Relaxed structures: NaBrF2

In NaBrF2, every Na atom was replaced by Li, K, Rb or Cs. Each began in the structure of NaBrF2, and the atoms and the lattice relaxed within its symmetry.

NaBrF2 (P63/mmc), relaxed in r2SCAN+D3(BJ):
{"group": "P6_3/mmc", "cell": {"a": 3.731, "c": 11.759}, "sites": [["Br", "2c", "1/3", "2/3", 0.25], ["F", "4f", "1/3", "2/3", 0.0808], ["Na", "2a", 0, 0, 0]]}

LiBrF2 (P63/mmc), unstable to distortion according to a learned potential, relaxed in PBEsol:
{"group": "P6_3/mmc", "cell": {"a": 3.473, "c": 11.569}, "sites": [["Br", "2c", "1/3", "2/3", 0.25], ["F", "4f", "1/3", "2/3", 0.0774], ["Li", "2a", 0, 0, 0]]}

LiBrF2 (P63/mmc), unstable to distortion according to a learned potential, relaxed in r2SCAN+D3(BJ):
{"group": "P6_3/mmc", "cell": {"a": 3.457, "c": 11.551}, "sites": [["Br", "2c", "1/3", "2/3", 0.25], ["F", "4f", "1/3", "2/3", 0.077], ["Li", "2a", 0, 0, 0]]}

RbBrF2 (P63/mmc), relaxed in r2SCAN+D3(BJ):
{"group": "P6_3/mmc", "cell": {"a": 4.579, "c": 11.669}, "sites": [["Br", "2c", "1/3", "2/3", 0.25], ["F", "4f", "1/3", "2/3", 0.0808], ["Rb", "2a", 0, 0, 0]]}

CsBrF2 (P63/mmc), relaxed in r2SCAN+D3(BJ):
{"group": "P6_3/mmc", "cell": {"a": 4.938, "c": 11.54}, "sites": [["Br", "2c", "1/3", "2/3", 0.25], ["Cs", "2a", 0, 0, 0], ["F", "4f", "1/3", "2/3", 0.0792]]}
